Relaxed structures from a DFT study of interstitial Cl in Sb2Te3 (R-3m)

They can include metastable forms and reference structures, such as a clean host or a free molecule. Learned potentials proposed many of the starting structures, and made any amorphous part.

A periodic cell (1 Cl, 20 Sb and 30 Te atoms, charge -1), relaxed in r2SCAN+rVV10:
51
Lattice="10.7161 -3.7122 0 -4.2864 2.4748 -10.3073 0 14.8487 0" pbc="T T T"
Te -4.26 2.529 -10.277
Te 4.287 2.479 -10.301
Te 0.023 2.551 -10.283
Te 6.418 6.181 -10.25
Te 4.291 9.897 -10.305
Te -2.125 13.62 -10.197
Sb 4.252 4.925 -8.369
Sb -2.09 8.611 -8.449
Sb 2.08 8.619 -8.444
Sb 0.079 12.33 -8.372
Sb 4.297 12.444 -8.391
Sb 2.126 1.263 -8.294
Sb 6.424 1.307 -8.294
Sb -0.016 4.949 -8.303
Sb 6.428 8.641 -8.32
Sb -2.141 16.15 -8.319
Te 4.089 7.389 -6.785
Te -2.015 11.007 -6.82
Te 2.194 11.102 -6.688
Te 6.388 11.301 -6.74
Te 4.242 0.053 -6.604
Te 2.106 3.738 -6.586
Te -2.167 3.795 -6.57
Te 6.43 3.809 -6.631
Te -0.023 7.46 -6.647
Te -0.014 14.841 -6.625
Cl 6.459 8.651 -5.176
Te 6.433 -1.327 -3.677
Te 4.311 2.387 -3.743
Te 8.617 2.421 -3.708
Te 0.04 2.454 -3.718
Te 2.157 6.188 -3.686
Te 2.164 13.566 -3.672
Te 6.458 6.039 -3.567
Te -0.047 9.932 -3.626
Te 4.177 10.006 -3.506
Te 8.757 9.951 -3.514
Sb 2.162 1.229 -2.009
Sb 6.436 1.169 -2.015
Sb 0.018 4.928 -2.011
Sb 4.287 4.878 -1.991
Sb 6.43 8.687 -1.97
Sb 8.609 -2.444 -1.932
Sb 8.56 4.885 -1.927
Sb 2.07 8.697 -1.943
Sb 0.058 12.413 -1.869
Sb 4.235 12.415 -1.873
Te 4.266 7.414 -0.119
Te 6.439 11.154 -0.06
Te 2.122 3.623 -0.033
Te 6.406 3.656 -0.034

A periodic cell (1 Cl, 20 Sb and 30 Te atoms, charge +1), relaxed in r2SCAN+rVV10:
51
Lattice="10.7161 -3.7122 0 -4.2864 2.4748 -10.3073 0 14.8487 0" pbc="T T T"
Te 0.02 2.445 -10.282
Te -0.003 9.942 -10.305
Te -3.37 16.825 -9.567
Sb 2.22 1.231 -8.478
Sb 4.264 4.885 -8.467
Sb -2.111 8.599 -8.454
Sb 0.066 4.954 -8.368
Sb 6.467 8.532 -8.353
Sb 2.208 8.684 -8.339
Sb 4.768 12.324 -8.252
Sb 0.107 12.302 -8.22
Sb 6.541 1.148 -8.139
Sb -1.836 16.117 -7.364
Te 2.146 3.674 -6.726
Te 6.384 3.692 -6.701
Te 0.007 7.441 -6.701
Te 4.288 7.427 -6.663
Te -2.14 11.027 -6.688
Te 4.303 0.028 -6.624
Te 2.192 11.09 -6.65
Te 6.489 11.062 -6.353
Te -2.12 3.972 -6.247
Te 0.398 14.631 -6.159
Te 6.032 -1.078 -3.948
Te 2.13 13.546 -3.857
Te -0.04 2.462 -3.793
Te 8.531 9.833 -3.791
Te 4.175 2.505 -3.685
Te 8.529 2.541 -3.695
Te 6.385 6.149 -3.696
Te 2.097 6.151 -3.739
Te 4.238 9.875 -3.686
Te -0.023 10.033 -3.609
Sb 8.148 -2.359 -2.487
Sb 2.097 1.275 -2.147
Sb -0.027 4.961 -2.103
Sb 6.414 8.659 -2.07
Sb 4.157 4.983 -1.977
Sb 8.522 5.029 -1.974
Sb 6.325 1.274 -1.902
Sb 2.148 8.712 -1.928
Sb 4.289 12.323 -1.906
Sb 0.081 12.371 -1.95
Cl 9.785 -3.089 -0.695
Te 6.362 11.151 -0.169
Te 8.473 0.034 -0.061
Te 2.087 3.665 -0.095
Te 2.163 11.049 -0.109
Te 6.375 3.728 -0.025
Te 10.684 3.71 -0.011
Te 8.598 7.47 -0.009

A periodic cell (1 Cl, 20 Sb and 30 Te atoms, charge +1), relaxed in r2SCAN+rVV10:
51
Lattice="10.7161 -3.7122 0 -4.2864 2.4748 -10.3073 0 14.8487 0" pbc="T T T"
Te 4.342 2.664 -10.288
Te 2.188 6.223 -10.261
Te 6.357 -1.188 -10.218
Te -0.064 2.518 -10.237
Te -2.144 6.244 -10.187
Te 4.286 9.84 -10.238
Te -0.042 9.889 -10.152
Te -2.243 13.606 -10.196
Te 2.083 13.597 -10.206
Cl 6.337 6.551 -9.514
Sb 2.223 1.321 -8.363
Sb -0.117 5.03 -8.448
Sb 6.317 1.355 -8.324
Sb 2.103 8.765 -8.269
Sb -0.017 12.435 -8.256
Sb 4.262 12.405 -8.271
Sb -2.162 16.054 -8.278
Sb 4.165 5.061 -8.119
Sb -2.186 8.767 -8.117
Sb 6.37 8.802 -7.898
Te -2.183 3.734 -6.686
Te 4.224 0.051 -6.61
Te 2.14 3.714 -6.618
Te -0.078 7.532 -6.572
Te 2.092 11.195 -6.569
Te 0 14.88 -6.642
Te 6.248 3.787 -6.536
Te -2.171 11.231 -6.42
Te 6.396 11.326 -6.405
Te 4.169 7.534 -6.321
Sb -0.308 4.891 -4.29
Te 7.942 2.623 -3.998
Te -0.117 2.066 -3.717
Te 6.37 -1.194 -3.56
Te 4.152 2.501 -3.554
Te 2.434 6.327 -3.636
Te 0.049 9.964 -3.637
Te 4.324 9.988 -3.575
Te 6.525 6.162 -3.545
Te 8.504 9.937 -3.5
Te 2.11 13.637 -3.548
Sb 8.689 4.766 -2.073
Sb 2.186 8.872 -1.967
Sb 6.263 1.277 -1.895
Sb 4.234 12.437 -1.889
Sb 8.475 -2.38 -1.779
Sb 2.08 1.298 -1.824
Sb 4.406 4.947 -1.754
Sb 6.485 8.648 -1.779
Sb -0.073 12.455 -1.849
Te 0.279 5.957 -1.746

A periodic cell (1 Cl, 20 Sb and 30 Te atoms, charge -1), relaxed in HSE06:
51
Lattice="10.7161 -3.7122 0 -4.2864 2.4748 -10.3073 0 14.8487 0" pbc="T T T"
Te -4.257 2.528 -10.28
Te 0.023 2.545 -10.292
Te 4.287 2.48 -10.302
Te 4.291 9.897 -10.304
Te 6.417 6.184 -10.244
Te -2.132 13.611 -10.199
Sb 4.253 4.932 -8.378
Sb -2.091 8.625 -8.446
Sb 2.098 8.608 -8.441
Sb 0.075 12.321 -8.374
Sb 4.309 12.434 -8.39
Sb 2.126 1.258 -8.299
Sb 6.424 1.304 -8.306
Sb -0.02 4.945 -8.313
Sb 6.427 8.631 -8.307
Sb -2.146 16.142 -8.329
Te 4.08 7.369 -6.792
Te -1.993 11.003 -6.815
Te 6.4 11.311 -6.755
Te 6.422 3.795 -6.667
Te -0.017 7.458 -6.687
Te 2.19 11.098 -6.718
Te -0.014 14.831 -6.663
Te 4.246 0.044 -6.646
Te 2.107 3.731 -6.633
Te -2.166 3.783 -6.614
Cl 6.458 8.651 -5.178
Te 4.314 2.399 -3.699
Te 8.615 2.433 -3.662
Te 0.037 2.46 -3.674
Te 6.44 -1.319 -3.641
Te 6.45 6.026 -3.553
Te 2.156 6.2 -3.648
Te -0.048 9.94 -3.597
Te 2.157 13.572 -3.631
Te 4.159 10.007 -3.508
Te 8.767 9.968 -3.507
Sb 2.164 1.236 -2
Sb 6.436 1.169 -2.005
Sb 0.02 4.931 -2.008
Sb 4.291 4.887 -1.983
Sb 6.431 8.695 -1.981
Sb 8.611 -2.452 -1.925
Sb 8.551 4.896 -1.923
Sb 2.072 8.709 -1.942
Sb 0.042 12.425 -1.87
Sb 4.233 12.399 -1.876
Te 4.27 7.421 -0.116
Te 6.442 11.151 -0.067
Te 2.12 3.627 -0.025
Te 6.402 3.66 -0.03

A periodic cell (1 Cl, 20 Sb and 30 Te atoms, net moment 1 μB), relaxed in HSE06:
51
Lattice="10.7161 -3.7122 0 -4.2864 2.4748 -10.3073 0 14.8487 0" pbc="T T T"
Te -3.188 16.765 -8.882
Sb 2.202 1.207 -8.483
Sb 0.052 12.317 -8.464
Sb 4.212 4.868 -8.448
Sb 0.016 4.97 -8.416
Sb 6.388 8.491 -8.388
Sb -2.176 8.595 -8.448
Sb 2.177 8.721 -8.36
Sb 4.715 12.33 -8.298
Sb 6.57 1.096 -8.12
Te 0.044 7.457 -6.791
Te -2.148 11.072 -6.778
Te 2.102 3.702 -6.739
Te 6.333 3.775 -6.732
Te 4.228 7.338 -6.718
Te 2.133 11.167 -6.739
Te 0.188 14.686 -6.667
Te 4.279 0.057 -6.623
Te 6.052 10.732 -6.352
Te -2.037 4.436 -6.268
Sb -2.301 16.178 -6.312
Te 6.219 -1.117 -3.842
Te -0.031 2.542 -3.785
Te 4.269 2.457 -3.764
Te 2.13 6.151 -3.768
Te 8.496 9.848 -3.808
Te 2.193 13.57 -3.807
Te 6.401 6.166 -3.676
Te -0.01 9.949 -3.661
Te 8.603 2.678 -3.619
Te 4.212 9.805 -3.635
Sb 8.361 -2.364 -2.297
Sb 2.171 1.278 -2.215
Sb 0.007 12.358 -2.192
Sb 4.174 4.939 -2.09
Sb 0.028 5.022 -2.101
Sb 6.403 8.659 -2.009
Sb 4.277 12.362 -1.977
Sb 6.363 1.208 -1.853
Sb 8.497 5.001 -1.925
Sb 2.147 8.772 -1.887
Cl -0.365 0.302 -0.909
Te 4.315 -0.012 -0.114
Te 8.544 -0.044 -0.14
Te 2.105 3.653 -0.099
Te 6.375 3.749 -0.052
Te 4.273 7.384 -0.082
Te 2.125 11.112 -0.124
Te 6.451 11.149 -0.105
Te 10.673 3.684 -0.011
Te 8.633 7.54 -0.021

A periodic cell (1 Cl, 20 Sb and 30 Te atoms, charge +1), relaxed in HSE06:
51
Lattice="10.7161 -3.7122 0 -4.2864 2.4748 -10.3073 0 14.8487 0" pbc="T T T"
Te 4.324 2.606 -10.251
Te 2.173 6.207 -10.259
Te 6.349 -1.2 -10.225
Te -0.084 2.527 -10.231
Te -2.128 6.226 -10.173
Te -0.031 9.887 -10.152
Te 4.265 9.86 -10.248
Te -2.237 13.627 -10.205
Te 2.085 13.597 -10.2
Cl 6.332 6.56 -9.568
Sb -0.17 5.031 -8.45
Sb 2.233 1.36 -8.326
Sb 6.295 1.364 -8.342
Sb 2.074 8.782 -8.31
Sb 4.259 12.407 -8.271
Sb -0.002 12.465 -8.264
Sb -2.172 16.05 -8.245
Sb 4.188 5.055 -8.112
Sb -2.192 8.782 -8.122
Sb 6.375 8.763 -7.92
Te -2.203 3.723 -6.703
Te 4.231 0.052 -6.64
Te 2.192 3.707 -6.602
Te 6.265 3.774 -6.566
Te -0.107 7.546 -6.608
Te 2.081 11.188 -6.599
Te -0.019 14.876 -6.643
Te -2.176 11.218 -6.452
Te 4.19 7.516 -6.381
Te 6.386 11.296 -6.432
Sb -0.319 4.872 -4.31
Te 7.942 2.596 -3.965
Te -0.144 2.064 -3.702
Te 2.488 6.377 -3.627
Te 0.028 9.967 -3.611
Te 6.358 -1.216 -3.53
Te 4.186 2.485 -3.525
Te 6.539 6.143 -3.506
Te 8.507 9.932 -3.468
Te 4.3 10.017 -3.545
Te 2.1 13.647 -3.526
Sb 8.655 4.791 -2.068
Sb 2.181 8.928 -1.968
Sb 6.238 1.256 -1.884
Sb 4.223 12.44 -1.894
Sb -0.065 12.48 -1.852
Sb 8.477 -2.386 -1.762
Sb 2.1 1.292 -1.813
Te 0.377 5.94 -1.829
Sb 4.439 4.958 -1.736
Sb 6.518 8.664 -1.714

A periodic cell (1 Cl, 20 Sb and 30 Te atoms, charge +1), relaxed in DD-RSH-CAM:
51
Lattice="10.7161 -3.7122 0 -4.2864 2.4748 -10.3073 0 14.8487 0" pbc="T T T"
Te -0.001 2.445 -10.281
Te -0.005 9.943 -10.299
Te -3.363 16.817 -9.567
Sb 2.217 1.244 -8.49
Sb 4.265 4.882 -8.464
Sb 0.073 4.952 -8.375
Sb 6.461 8.525 -8.357
Sb -2.11 8.598 -8.45
Sb 2.21 8.688 -8.317
Sb 4.787 12.323 -8.257
Sb 0.103 12.293 -8.21
Sb 6.541 1.138 -8.135
Sb -1.839 16.109 -7.342
Te 2.144 3.677 -6.73
Te 6.386 3.68 -6.712
Te -0.002 7.424 -6.714
Te 4.29 7.431 -6.663
Te -2.145 11.032 -6.694
Te 4.291 0.023 -6.622
Te 2.195 11.105 -6.633
Te 6.487 11.073 -6.332
Te -2.122 3.96 -6.246
Te 0.403 14.619 -6.137
Te 6.019 -1.077 -3.949
Te 2.143 13.558 -3.879
Te -0.057 2.467 -3.803
Te 8.523 9.839 -3.809
Te 4.185 2.5 -3.685
Te 8.526 2.532 -3.691
Te 2.109 6.149 -3.732
Te 6.385 6.149 -3.688
Te 4.242 9.878 -3.689
Te -0.018 10.042 -3.595
Sb 8.146 -2.37 -2.475
Sb 2.088 1.29 -2.165
Sb -0.019 4.968 -2.122
Sb 6.42 8.663 -2.076
Sb 4.154 4.976 -1.978
Sb 8.525 5.025 -1.985
Sb 0.078 12.373 -1.96
Sb 6.316 1.262 -1.892
Sb 2.162 8.72 -1.921
Sb 4.302 12.332 -1.91
Cl 9.805 -3.088 -0.701
Te 6.355 11.163 -0.175
Te 8.472 0.037 -0.056
Te 2.093 3.675 -0.097
Te 2.153 11.061 -0.123
Te 6.376 3.724 -0.02
Te 10.681 3.712 -0.004
Te 8.594 7.458 -0.009

A periodic cell (1 Cl, 20 Sb and 30 Te atoms, charge -1), relaxed in DD-RSH-CAM:
51
Lattice="10.7161 -3.7122 0 -4.2864 2.4748 -10.3073 0 14.8487 0" pbc="T T T"
Te -4.259 2.528 -10.279
Te 0.023 2.545 -10.289
Te 4.287 2.48 -10.302
Te 4.291 9.898 -10.304
Te 6.419 6.183 -10.247
Te -2.129 13.613 -10.199
Sb 4.254 4.928 -8.371
Sb -2.093 8.618 -8.444
Sb 2.091 8.615 -8.438
Sb 0.077 12.326 -8.368
Sb 4.303 12.438 -8.386
Sb 2.126 1.259 -8.292
Sb 6.424 1.305 -8.296
Sb -0.019 4.948 -8.304
Sb 6.426 8.635 -8.305
Sb -2.14 16.145 -8.323
Te 4.076 7.371 -6.774
Te -1.997 10.999 -6.8
Te -0.02 7.46 -6.654
Te 2.19 11.1 -6.684
Te 6.397 11.314 -6.733
Te 4.245 0.046 -6.611
Te 2.107 3.736 -6.597
Te -2.167 3.785 -6.578
Te 6.422 3.799 -6.631
Te -0.016 14.834 -6.626
Cl 6.459 8.651 -5.178
Te 6.44 -1.322 -3.676
Te 4.314 2.396 -3.734
Te 8.615 2.43 -3.697
Te 0.037 2.455 -3.71
Te 2.158 6.198 -3.685
Te 2.16 13.569 -3.664
Te 6.453 6.023 -3.575
Te -0.048 9.938 -3.63
Te 4.162 10.01 -3.525
Te 8.77 9.967 -3.524
Sb 2.163 1.233 -2.009
Sb 6.436 1.169 -2.014
Sb 0.02 4.93 -2.015
Sb 4.285 4.884 -1.989
Sb 6.432 8.691 -1.983
Sb 8.609 -2.448 -1.931
Sb 8.557 4.892 -1.927
Sb 2.071 8.705 -1.948
Sb 0.049 12.418 -1.873
Sb 4.235 12.405 -1.878
Te 4.268 7.42 -0.116
Te 6.44 11.152 -0.064
Te 2.12 3.627 -0.028
Te 6.403 3.66 -0.032

A periodic cell (1 Cl, 20 Sb and 30 Te atoms, net moment 1 μB), relaxed in DD-RSH-CAM:
51
Lattice="10.7161 -3.7122 0 -4.2864 2.4748 -10.3073 0 14.8487 0" pbc="T T T"
Te -3.176 16.778 -8.87
Sb 2.188 1.204 -8.474
Sb 0.04 12.318 -8.468
Sb 0.007 4.947 -8.421
Sb 4.209 4.869 -8.444
Sb 6.392 8.514 -8.379
Sb -2.175 8.586 -8.443
Sb 2.176 8.722 -8.352
Sb 4.692 12.351 -8.303
Sb 6.56 1.102 -8.134
Te 0.036 7.453 -6.766
Te -2.146 11.067 -6.757
Te 2.098 3.697 -6.717
Te 6.327 3.775 -6.704
Te 4.225 7.339 -6.692
Te 2.137 11.182 -6.716
Te 4.274 0.063 -6.603
Te 0.205 14.672 -6.646
Te -2.056 4.421 -6.251
Te 6.039 10.758 -6.339
Sb -2.283 16.179 -6.304
Te 6.23 -1.119 -3.859
Te -0.018 2.541 -3.821
Te 4.285 2.455 -3.788
Te 2.128 6.174 -3.778
Te 8.5 9.849 -3.839
Te 2.203 13.559 -3.829
Te 6.404 6.166 -3.703
Te 4.21 9.805 -3.667
Te -0.006 9.943 -3.687
Te 8.589 2.671 -3.631
Sb 8.373 -2.363 -2.295
Sb 2.178 1.268 -2.216
Sb 0.007 12.356 -2.194
Sb 4.187 4.94 -2.094
Sb 0.019 5.013 -2.091
Sb 6.398 8.659 -2.017
Sb 4.275 12.351 -1.98
Sb 6.372 1.224 -1.869
Sb 8.501 5.015 -1.921
Sb 2.139 8.756 -1.902
Cl -0.343 0.293 -0.912
Te 4.3 -0.017 -0.102
Te 8.558 -0.048 -0.131
Te 2.099 3.636 -0.102
Te 4.273 7.376 -0.081
Te 2.116 11.122 -0.112
Te 6.463 11.146 -0.107
Te 10.674 3.692 -0.012
Te 6.369 3.759 -0.041
Te 8.628 7.544 -0.028

A periodic cell (1 Cl, 20 Sb and 30 Te atoms, charge +1), relaxed in DD-RSH-CAM:
51
Lattice="10.7161 -3.7122 0 -4.2864 2.4748 -10.3073 0 14.8487 0" pbc="T T T"
Te 4.338 2.652 -10.279
Te 2.178 6.219 -10.262
Te 6.352 -1.197 -10.221
Te -0.068 2.518 -10.232
Te -2.134 6.242 -10.184
Te -0.036 9.89 -10.151
Te 4.279 9.855 -10.24
Te -2.242 13.618 -10.196
Te 2.084 13.597 -10.204
Cl 6.333 6.552 -9.526
Sb -0.127 5.029 -8.445
Sb 2.224 1.33 -8.348
Sb 6.313 1.353 -8.329
Sb 2.098 8.767 -8.279
Sb -0.014 12.441 -8.251
Sb 4.259 12.404 -8.265
Sb -2.164 16.056 -8.266
Sb 4.171 5.06 -8.115
Sb -2.186 8.775 -8.118
Sb 6.37 8.791 -7.905
Te -2.188 3.738 -6.695
Te 4.23 0.05 -6.622
Te 2.153 3.718 -6.609
Te -0.093 7.538 -6.583
Te 2.089 11.186 -6.573
Te 0 14.888 -6.643
Te 6.258 3.778 -6.54
Te -2.175 11.224 -6.419
Te 6.391 11.32 -6.402
Te 4.167 7.535 -6.324
Sb -0.311 4.885 -4.304
Te 7.944 2.631 -3.993
Te -0.125 2.043 -3.729
Te 6.365 -1.213 -3.552
Te 2.439 6.343 -3.63
Te 0.038 9.965 -3.629
Te 4.327 9.985 -3.578
Te 4.172 2.498 -3.546
Te 6.529 6.15 -3.544
Te 8.507 9.94 -3.497
Te 2.105 13.642 -3.54
Sb 8.675 4.78 -2.064
Sb 2.192 8.893 -1.971
Sb 6.259 1.269 -1.895
Sb 4.229 12.432 -1.893
Sb -0.073 12.463 -1.856
Sb 8.478 -2.385 -1.776
Sb 2.084 1.297 -1.821
Sb 4.418 4.952 -1.755
Te 0.301 5.955 -1.768
Sb 6.492 8.649 -1.771

A periodic cell (20 Sb and 30 Te atoms), relaxed in HSE06:
50
Lattice="10.7161 -3.7122 0 -4.2864 2.4748 -10.3073 0 14.8487 0" pbc="T T T"
Te 6.412 -1.215 -10.279
Te -0.001 2.48 -10.276
Te 4.291 2.486 -10.256
Te -2.141 6.185 -10.259
Te 6.431 6.186 -10.261
Te 0.004 9.899 -10.266
Te 4.286 9.899 -10.262
Te -2.149 13.609 -10.271
Te 2.141 13.611 -10.286
Te 2.148 6.196 -10.24
Sb 2.176 1.25 -8.332
Sb 6.426 1.228 -8.27
Sb 4.294 4.94 -8.268
Sb 0.023 4.954 -8.337
Sb -2.12 8.639 -8.33
Sb 2.154 8.636 -8.29
Sb 6.452 8.633 -8.336
Sb 4.304 12.355 -8.309
Sb -0.003 12.356 -8.238
Sb -2.141 16.075 -8.239
Te 4.263 0.011 -6.615
Te -2.159 3.719 -6.615
Te 2.132 3.719 -6.629
Te 6.424 3.726 -6.611
Te -0.014 7.427 -6.63
Te 4.279 7.449 -6.61
Te -2.167 11.143 -6.616
Te 6.405 11.147 -6.619
Te 2.136 11.157 -6.606
Te -0.024 14.871 -6.608
Te 6.441 -1.24 -3.593
Te 0.015 2.465 -3.604
Te 4.302 2.468 -3.594
Te 8.595 2.457 -3.616
Te 2.176 6.171 -3.601
Te 6.451 6.163 -3.611
Te 0.022 9.894 -3.591
Te 4.306 9.886 -3.604
Te 8.583 9.903 -3.586
Te 2.159 13.597 -3.596
Sb 2.159 1.237 -1.954
Sb 0.024 4.944 -1.986
Sb 8.588 4.95 -1.957
Sb 8.563 -2.479 -1.871
Sb 6.416 1.223 -1.904
Sb 4.289 4.959 -1.897
Sb 2.147 8.677 -1.882
Sb 6.44 8.666 -1.948
Sb 0.002 12.383 -1.899
Sb 4.299 12.372 -1.928

A periodic cell (1 Cl, 20 Sb and 30 Te atoms, charge +1), relaxed in HSE06:
51
Lattice="10.7161 -3.7122 0 -4.2864 2.4748 -10.3073 0 14.8487 0" pbc="T T T"
Te 2.089 6.187 -10.304
Te 6.382 6.178 -10.296
Te -0.013 9.99 -10.278
Te -3.322 16.809 -9.469
Sb 2.249 1.307 -8.557
Sb 4.284 4.878 -8.459
Sb -2.088 8.575 -8.5
Sb 0.103 4.964 -8.432
Sb 6.453 8.492 -8.421
Sb 2.219 8.674 -8.286
Sb 4.829 12.374 -8.292
Sb 6.544 1.149 -8.122
Sb 0.058 12.259 -8.046
Sb -1.909 16.108 -7.21
Te 2.144 3.666 -6.766
Te 4.284 0.065 -6.709
Te 6.417 3.692 -6.725
Te 0 7.402 -6.744
Te 4.297 7.44 -6.668
Te -2.181 11.013 -6.689
Te 2.175 11.067 -6.597
Te 6.412 11.095 -6.316
Te -2.157 3.962 -6.237
Te 0.411 14.573 -5.992
Te 5.98 -1.071 -3.894
Te 2.115 13.572 -3.909
Te -0.047 2.486 -3.819
Te 8.476 9.851 -3.796
Te 4.197 2.528 -3.657
Te 8.527 2.556 -3.695
Te 2.139 6.134 -3.75
Te 6.397 6.128 -3.699
Te 4.233 9.863 -3.684
Te -0.027 10.032 -3.578
Sb 8.122 -2.406 -2.427
Sb 2.077 1.325 -2.212
Sb -0.011 4.98 -2.227
Sb 6.426 8.636 -2.135
Sb 8.538 5.04 -2.006
Sb 6.28 1.244 -1.887
Sb 4.136 4.986 -1.94
Sb 2.203 8.727 -1.889
Sb 0.072 12.323 -1.919
Sb 4.359 12.327 -1.909
Cl 9.908 -3.097 -0.781
Te 6.375 11.177 -0.24
Te 2.098 3.685 -0.115
Te 2.13 11.056 -0.145
Te 4.282 -0.029 -0.03
Te 8.486 0.036 -0.04
Te 8.587 7.463 -0.019

A periodic cell (1 Cl, 20 Sb and 30 Te atoms, charge +1), relaxed in DD-RSH-CAM:
51
Lattice="10.7161 -3.7122 0 -4.2864 2.4748 -10.3073 0 14.8487 0" pbc="T T T"
Te 6.386 6.187 -10.297
Te -0.004 9.975 -10.284
Te -3.341 16.806 -9.471
Sb 2.232 1.285 -8.539
Sb 4.279 4.887 -8.451
Sb -2.097 8.592 -8.488
Sb 0.077 4.951 -8.409
Sb 6.453 8.523 -8.398
Sb 2.2 8.668 -8.288
Sb 4.786 12.356 -8.276
Sb 6.535 1.157 -8.128
Sb 0.075 12.283 -8.066
Sb -1.889 16.117 -7.219
Te 2.142 3.664 -6.751
Te 4.274 0.056 -6.672
Te 6.405 3.704 -6.704
Te -0.007 7.404 -6.721
Te 4.293 7.434 -6.652
Te -2.174 11.02 -6.681
Te 2.191 11.076 -6.588
Te 6.42 11.085 -6.305
Te -2.157 3.989 -6.213
Te 0.41 14.591 -6.019
Te 5.988 -1.074 -3.918
Te 2.147 13.556 -3.919
Te -0.05 2.478 -3.834
Te 2.139 6.149 -3.763
Te 8.5 9.846 -3.82
Te 4.209 2.53 -3.679
Te 8.521 2.544 -3.708
Te 6.389 6.123 -3.71
Te 4.231 9.857 -3.71
Te -0.02 10.029 -3.592
Sb 8.132 -2.389 -2.425
Sb 2.089 1.319 -2.21
Sb -0.006 4.972 -2.208
Sb 6.423 8.642 -2.137
Sb 8.531 5.03 -2.001
Sb 6.291 1.247 -1.897
Sb 4.159 4.994 -1.947
Sb 2.184 8.708 -1.914
Sb 0.079 12.332 -1.93
Sb 4.345 12.322 -1.911
Cl 9.92 -3.098 -0.798
Te 6.379 11.154 -0.222
Te 2.091 3.683 -0.113
Te 2.139 11.05 -0.139
Te 4.276 -0.026 -0.016
Te 8.493 0.03 -0.049
Te 6.374 3.721 0
Te 8.585 7.459 -0.023
